Relaxed structures: RuNiSi4

Hydrostatic pressure was applied to RuNiSi4. The atoms and the lattice relaxed at each pressure.

RuNiSi4 (R-3m), at 10 GPa, relaxed in PBEsol (VASP):
{"group": "R-3m", "cell": {"a": 3.785, "c": 19.119}, "sites": [["Ni", "3a", 0, 0, 0], ["Ru", "3b", 0, 0, 0.5], ["Si", "6c", 0, 0, 0.1192], ["Si", "6c", 0, 0, 0.3739]]}
